Sn3PbS8 (P422)

Sn3PbS8 was built from PbS2 (I4/mcm) by replacing 75% of the Pb by Sn in an ordered pattern.

We optimised the atoms and lattice with plane-wave r2SCAN in our DFT code, keeping the symmetry. For comparison we relaxed it with PBEsol (our DFT code).

Computing times, on virtual CPUs of a shared Intel Xeon server
Method | k-points | One run
r2SCAN (our DFT code) | 6×6×5 | 3.9 min on 1 CPU
r2SCAN (VASP) | 6×6×5 | not given
PBEsol (our DFT code) | 6×6×5 | 2.6 min on 1 CPU
HSE06 (our DFT code) | 6×6×5 | 2.5 min on 8 CPUs
One run is the wall time to compute the 12-atom cell from scratch, at fixed geometry with those k-points, plus any analysis of its bands, orbitals and charges, which differs between methods.

A machine-learned potential finds that this structure, once disturbed, distorts and gains at least 19 meV per atom. The formation energy's elemental references include the S8 molecule. The density of states is a broadened average over interpolated bands, and can be 20% or more from the value at the Fermi level itself.

Tetragonal, P422 (No. 89), with a = 6.095 Å, c = 7.403 Å
S 8p (0.383, 0.123, 0.253)
Sn 1b (0, 0, 1/2), 1c (1/2, 1/2, 0), 1d (1/2, 1/2, 1/2)
Pb 1a (0, 0, 0)

At 0 K, PBEsol finds it unstable, with imaginary vibration at the zone centre (down to 73i cm⁻¹).

Property | r2SCAN | PBEsol
Formation energy (eV/atom) | −0.263 | −0.287
Volume per atom (Å³) | 22.92 | 22.00
Bulk modulus (GPa) | n/a | 60
Density of states within 0.4 eV of E_F (states/eV per atom) | 0.04 | 0.07
Shear modulus (GPa) | n/a | 23
Debye temperature from elasticity (K) | n/a | 253

It has no band gap in r2SCAN, and the states at the Fermi level are mainly S p and Sn p. It has none in HSE06 either.